Relaxed structures: PdAu2Zn2

One point defect at a time was put into PdAu2Zn2: Au-on-Zn antisite; Pd vacancy; Au vacancy. The perfect cell has 35 atoms. Its lattice was held, and the atoms relaxed.

A neutral Au-on-Zn antisite in PdAu2Zn2 (R-3m), 35-atom cell, relaxed in r2SCAN:
{"group": "R3", "cell": {"a": 11.401, "c": 14.42}, "sites": [["Au", "3a", 0, 0, 0.2137], ["Au", "3a", 0, 0, 0.5902], ["Au", "3a", 0, 0, 0.7899], ["Au", "9b", 0.0521, 0.8151, 0.8834], ["Au", "9b", 0.0647, 0.8178, 0.4598], ["Au", "9b", 0.1421, 0.4071, 0.2056], ["Au", "9b", 0.153, 0.4291, 0.7828], ["Pd", "3a", 0, 0, 0.9999], ["Pd", "9b", 0.0436, 0.7984, 0.67], ["Pd", "9b", 0.138, 0.4296, 0.0009], ["Zn", "3a", 0, 0, 0.4017], ["Zn", "9b", 0.037, 0.8077, 0.2756], ["Zn", "9b", 0.0579, 0.8105, 0.0689], ["Zn", "9b", 0.1408, 0.4207, 0.5983], ["Zn", "9b", 0.144, 0.4384, 0.3896]]}

A neutral Au-on-Zn antisite in PdAu2Zn2 (R-3m), 35-atom cell, relaxed in PBEsol:
{"group": "R3", "cell": {"a": 11.36, "c": 14.193}, "sites": [["Au", "3a", 0, 0, 0.2129], ["Au", "3a", 0, 0, 0.5908], ["Au", "3a", 0, 0, 0.7904], ["Au", "9b", 0.0507, 0.814, 0.8822], ["Au", "9b", 0.0615, 0.8167, 0.4595], ["Au", "9b", 0.1411, 0.4097, 0.206], ["Au", "9b", 0.1519, 0.4288, 0.7841], ["Pd", "3a", 0, 0, 0.0002], ["Pd", "9b", 0.0443, 0.7994, 0.6699], ["Pd", "9b", 0.139, 0.4299, 0.0004], ["Zn", "3a", 0, 0, 0.4015], ["Zn", "9b", 0.0384, 0.8077, 0.2734], ["Zn", "9b", 0.0571, 0.811, 0.0694], ["Zn", "9b", 0.141, 0.4223, 0.598], ["Zn", "9b", 0.1437, 0.4368, 0.3918]]}

A neutral Pd vacancy in PdAu2Zn2 (R-3m), 35-atom cell, relaxed in r2SCAN (doubtful: the result may have an error that comes from the set-up or the analysis):
{"group": "R-3", "cell": {"a": 11.401, "c": 14.42}, "sites": [["Au", "6c", 0, 0, 0.2095], ["Au", "18f", 0.0438, 0.8076, 0.4524], ["Au", "18f", 0.047, 0.8085, 0.8788], ["Pd", "18f", 0.0488, 0.8088, 0.6663], ["Zn", "6c", 0, 0, 0.3955], ["Zn", "18f", 0.0454, 0.8153, 0.0615], ["Zn", "18f", 0.0495, 0.8113, 0.2674]]}

A neutral Pd vacancy in PdAu2Zn2 (R-3m), 35-atom cell, relaxed in PBEsol (doubtful: the result may have an error that comes from the set-up or the analysis):
{"group": "R-3", "cell": {"a": 11.36, "c": 14.193}, "sites": [["Au", "6c", 0, 0, 0.2079], ["Au", "18f", 0.0416, 0.8066, 0.4526], ["Au", "18f", 0.0466, 0.8068, 0.8777], ["Pd", "18f", 0.0494, 0.809, 0.6665], ["Zn", "6c", 0, 0, 0.3961], ["Zn", "18f", 0.0446, 0.8164, 0.0622], ["Zn", "18f", 0.051, 0.8121, 0.2659]]}

A neutral Au vacancy in PdAu2Zn2 (R-3m), 35-atom cell, relaxed in r2SCAN:
{"group": "R3", "cell": {"a": 11.401, "c": 14.42}, "sites": [["Au", "3a", 0, 0, 0.2171], ["Au", "9b", 0.0387, 0.8298, 0.8657], ["Au", "9b", 0.0474, 0.8053, 0.451], ["Au", "9b", 0.1422, 0.4253, 0.791], ["Au", "9b", 0.1492, 0.4321, 0.2171], ["Pd", "3a", 0, 0, 0.0006], ["Pd", "9b", 0.05, 0.8068, 0.664], ["Pd", "9b", 0.1395, 0.4343, 0.0025], ["Zn", "3a", 0, 0, 0.4057], ["Zn", "3a", 0, 0, 0.6204], ["Zn", "9b", 0.0335, 0.7963, 0.262], ["Zn", "9b", 0.0531, 0.8146, 0.056], ["Zn", "9b", 0.1364, 0.4259, 0.6058], ["Zn", "9b", 0.1605, 0.4505, 0.4077]]}

A neutral Au vacancy in PdAu2Zn2 (R-3m), 35-atom cell, relaxed in PBEsol:
{"group": "R3", "cell": {"a": 11.36, "c": 14.193}, "sites": [["Au", "3a", 0, 0, 0.2178], ["Au", "9b", 0.037, 0.8321, 0.8649], ["Au", "9b", 0.0481, 0.8045, 0.4514], ["Au", "9b", 0.1438, 0.4242, 0.7928], ["Au", "9b", 0.1496, 0.432, 0.2156], ["Pd", "3a", 0, 0, 0.0019], ["Pd", "9b", 0.0505, 0.8057, 0.6628], ["Pd", "9b", 0.1385, 0.4361, 0.0033], ["Zn", "3a", 0, 0, 0.4093], ["Zn", "3a", 0, 0, 0.6207], ["Zn", "9b", 0.0311, 0.7943, 0.26], ["Zn", "9b", 0.0553, 0.8159, 0.0569], ["Zn", "9b", 0.1345, 0.4252, 0.6059], ["Zn", "9b", 0.1602, 0.4507, 0.4071]]}
